Monoclinic SrCa3Ge2O8 from first principles

SrCa3Ge2O8 was built from Ca2SnO4 (Pbam) by replacing 25% of the Ca by Sr in an ordered pattern, then replacing Sn by Ge.

The geometry is from HSE06 (our DFT code, 420 eV cutoff) under symmetry constraints. Values from r2SCAN (our DFT code) and the machine-learned potential MACE-MPA-0 follow a separate relaxation.

Computing times, on virtual CPUs of a shared AMD EPYC server
Method | k-points | One run
HSE06 (our DFT code) | 3×2×5 | 84 s on 1 CPU
r2SCAN (our DFT code) | 4×3×7 | 69 s on 1 CPU
r2SCAN+rVV10 (our DFT code) | 4×3×7 | 44 s on 1 CPU
MS0 (VASP) | 4×3×7 | not given
r2SCAN0 (our DFT code) | 3×2×5 | 2.7 min on 1 CPU
MACE-MPA-0 | n/a | under 1 s on 1 CPU
One run is the wall time to compute the 14-atom cell from scratch, at fixed geometry with those k-points, plus any analysis of its bands, orbitals and charges, which differs between methods. Semilocal runs correct the energies, forces and stresses of HSE06 (our DFT code) and r2SCAN0 (our DFT code) for a coarse k-mesh, and a single run's time leaves them out.

A machine-learned potential finds that this structure, once disturbed, distorts and gains at least 84 meV per atom. The HSE06 k-mesh is coarse, which can put its gap about 0.05 eV off.

The crystal is monoclinic (Pm). Its primitive cell in extended XYZ format, in Å:
14
Lattice="5.755 0.0189 0 0.0323 9.4481 0 0 0 3.1428" pbc="T T T"
O 1.209 0.446 0
O 4.561 8.934 0
O 4.122 4.355 0
O 1.698 5.256 0
O 0.727 7.729 1.571
O 4.988 1.631 1.571
O 3.603 6.478 1.571
O 2.305 3.049 1.571
Sr 0.443 3.049 0
Ca 5.313 6.504 0
Ca 3.308 1.658 0
Ca 2.438 7.718 0
Ge 5.762 9.42 1.571
Ge 2.927 4.775 1.571

Band gap (eV): HSE06 gives 4.47, r2SCAN gives 3.33
Formation energy (eV/atom): HSE06 gives −2.445, r2SCAN gives −2.624, MACE-MPA-0 gives −2.547
Volume per atom (Å³): HSE06 gives 12.21, r2SCAN gives 12.23, MACE-MPA-0 gives 12.74
Harmonic-mean electron mass (m_e): r2SCAN gives 0.402
Harmonic-mean hole mass (m_e): r2SCAN gives 2.31

In HSE06 the gap is indirect. r2SCAN0 typically makes a semiconductor's gap 0.7 eV too wide. The hybrid r2SCAN0 in our DFT code disagrees on the band gap, giving 5.68 eV.

At 0 K, HSE06 finds it unstable, with imaginary vibration at the zone centre (down to 72i cm⁻¹).